Relaxed structures: Nb2VN3

Hydrostatic pressure was applied to Nb2VN3. The atoms and the lattice relaxed at each pressure.

Nb2VN3 (P-6m2), relaxed in LDA (VASP):
{"group": "P-6m2", "cell": {"a": 2.858, "c": 8.291}, "sites": [["N", "1c", "1/3", "2/3", 0], ["N", "2h", "1/3", "2/3", 0.3463], ["Nb", "2i", "2/3", "1/3", 0.1731], ["V", "1f", "2/3", "1/3", 0.5]]}

Nb2VN3 (P-6m2), at 4 GPa, relaxed in LDA (VASP):
{"group": "P-6m2", "cell": {"a": 2.847, "c": 8.266}, "sites": [["N", "1c", "1/3", "2/3", 0], ["N", "2h", "1/3", "2/3", 0.3465], ["Nb", "2i", "2/3", "1/3", 0.1731], ["V", "1f", "2/3", "1/3", 0.5]]}

Nb2VN3 (P-6m2), at 8 GPa, relaxed in LDA (VASP):
{"group": "P-6m2", "cell": {"a": 2.836, "c": 8.242}, "sites": [["N", "1c", "1/3", "2/3", 0], ["N", "2h", "1/3", "2/3", 0.3467], ["Nb", "2i", "2/3", "1/3", 0.1731], ["V", "1f", "2/3", "1/3", 0.5]]}

Nb2VN3 (P-6m2), at 16 GPa, relaxed in LDA (VASP):
{"group": "P-6m2", "cell": {"a": 2.815, "c": 8.198}, "sites": [["N", "1c", "1/3", "2/3", 0], ["N", "2h", "1/3", "2/3", 0.347], ["Nb", "2i", "2/3", "1/3", 0.1732], ["V", "1f", "2/3", "1/3", 0.5]]}
